Crystal record: Sc8Sn3Bi (I4mm)

Sc8Sn3Bi was derived from Sc2Sb (P4/nmm) by replacing Sb by Sn, then replacing 25% of the Sn by Bi in an ordered pattern.

The geometry is from r2SCAN (VASP, 450 eV cutoff) under symmetry constraints. Single-point runs followed with GAM (VASP). Values from PBEsol (VASP) and the machine-learned potential MACE-MPA-0 follow a separate relaxation.

Computing times, on virtual CPUs of a shared AMD EPYC server
Method | k-points | One run
r2SCAN (VASP) | 6×6×6 | 2.7 min on 12 CPUs
PBEsol (VASP) | 6×6×6 | 3.9 min on 4 CPUs
GAM (VASP) | 6×6×6 | 7.9 min on 2 CPUs
MACE-MPA-0 | n/a | under 1 s on 1 CPU
One run is the wall time to compute the 12-atom cell from scratch, at fixed geometry with those k-points, plus any analysis of its bands, orbitals and charges, which differs between methods.

GAM is a nonseparable gradient functional of the Minnesota family, made for molecules, including those with transition metals. The density of states is a broadened average over interpolated bands, and can be 20% or more from the value at the Fermi level itself.

data_Sc8Sn3Bi
_symmetry_space_group_name_H-M 'I4mm'
_symmetry_Int_Tables_number 107
_cell_length_a 6.052
_cell_length_b 6.052
_cell_length_c 15.75
_cell_angle_alpha 90
_cell_angle_beta 90
_cell_angle_gamma 90
loop_
_atom_site_label
_atom_site_fract_x
_atom_site_fract_y
_atom_site_fract_z
Sc1 0.2517 0.2517 0.2515
Sc2 0 0 0.9162
Sc3 0 0 0.4197
Sc4 0 0.5 0.0794
Bi1 0 0 0.1085
Sn1 0 0 0.6102
Sn2 0 0.5 0.3902

Property | Method and value
Formation energy (eV/atom) | r2SCAN gives −0.676, PBEsol gives −0.628, MACE-MPA-0 gives −0.557
Volume per atom (Å³) | r2SCAN gives 24.04, PBEsol gives 23.23, MACE-MPA-0 gives 24.18
Bulk modulus (GPa) | MACE-MPA-0 gives 56
Density of states within 0.4 eV of E_F (states/eV per atom) | r2SCAN gives 0.73, PBEsol gives 0.91, GAM gives 0.98

It has no band gap in r2SCAN, and the states at the Fermi level are mainly Sc d.

At 0 K, MACE-MPA-0 finds no imaginary vibration in a supercell of 48 atoms. Its r2SCAN energy of mixing from Sc2Sn and Sc2Bi in the P4/nmm structure is −9 meV/atom.